LiInO2 (P-6m2)

This crystal was modelled from AgGaO2 (P3m1; itself made from ZnO by substitution) by replacing Ag by Li, then replacing Ga by In.

Method
PBE: plane-wave DFT (VASP), gave the structure
G0W0@PBE: many-body GW (VASP), at the PBE geometry
MACE-MPA-0: machine-learned potential, relaxed for itself

Computing times, on virtual CPUs of a shared server
Method | k-points | One run
PBE (VASP) | 11×11×6 | not given
r2SCAN (GPAW) | 11×11×6 | 2.2 min on 2 CPUs
HSE06@PBE (GPAW) | 6×6×3 | 74 s on 2 CPUs
G0W0@PBE (VASP) | 5×5×3 | not given
MACE-MPA-0 | n/a | under 1 s on 1 CPU
One run is the wall time to compute the 4-atom cell from scratch, at fixed geometry with those k-points, plus any analysis of its bands, orbitals and charges, which differs between methods.

The cell's proportions changed by 45% as it relaxed. The G0W0@PBE k-mesh misses a band edge, which was reached by a step of 0.22 eV along the PBE bands.

Structure
The crystal is hexagonal (P-6m2). Its primitive cell in extended XYZ format, in Å:
4
Lattice="3.7313 0 0 -1.8657 3.2314 0 0 0 4.2254" pbc="T T T"
O 0 0 3.973
O 1.866 1.077 1.86
In 1.866 1.077 3.973
Li 0 0 1.86

Stability
At 0 K, PBE finds no imaginary vibration at the zone centre.

Properties
Band gap (eV): PBE gives 0.45, G0W0@PBE gives 1.49
Formation energy (eV/atom): PBE gives −1.675, MACE-MPA-0 gives −1.797
Volume per atom (Å³): PBE gives 12.74, MACE-MPA-0 gives 12.85
Bulk modulus (GPa): PBE gives 114, MACE-MPA-0 gives 118
Harmonic-mean electron mass (m_e): PBE gives 0.159
Harmonic-mean hole mass (m_e): PBE gives 1.53

In PBE the gap is indirect; the valence edge is mainly O p; the conduction edge is mainly In s and O s. PBEsol in the program Quantum ESPRESSO disagrees on the harmonic-mean hole mass, giving 0.94 m_e. The hybrid HSE06@PBE in the program GPAW disagrees on the band gap, giving 1.97 eV.

Experiment
A sample of this composition has been made, with a cell that fits I41/amd (Glaum et al., 1991).